Computed properties of GaNbS4 (P-6m2)

GaNbS4 was built from FeNbS4 (P-6m2; itself made from MoS2 by substitution) by replacing Fe by Ga.

GPAW relaxed the cell in PBE+D3(BJ), with GPAW's PBE PAW data sets, plane waves to 650 eV, Gaussian smearing of 0.1 eV, D3(BJ) dispersion.

Computing times, on virtual CPUs of a shared server
Method | k-points | One run
PBE+D3(BJ) (GPAW) | 13×13×3 | 74 s on 2 CPUs
r2SCAN+rVV10 (VASP) | 13×13×3 | not given
One run is the wall time to compute the 6-atom cell from scratch, at fixed geometry with those k-points, plus any analysis of its bands, orbitals and charges, which differs between methods.

A machine-learned potential finds that this structure, once disturbed, distorts and gains at least 135 meV per atom. The density of states is a broadened average over interpolated bands, and can be 20% or more from the value at the Fermi level itself. The formation energy's elemental references include the S8 molecule.

The crystal is hexagonal (P-6m2). Its primitive cell in extended XYZ format, in Å:
6
Lattice="2.925 1.6888 0 -2.925 1.6888 0 0 0 11.1066" pbc="T T T"
S 0.975 1.689 4.025
S -0.975 1.689 1.47
S 0.975 1.689 7.082
S -0.975 1.689 9.637
Ga 0.975 1.689 0
Nb -0.975 1.689 5.553

Property | PBE+D3(BJ)
Formation energy (eV/atom) | −0.667
Volume per atom (Å³) | 18.29
Density of states at E_F (states/eV per atom) | 1.01

It has no band gap in PBE+D3(BJ), and the states at the Fermi level are mainly S p and Nb d.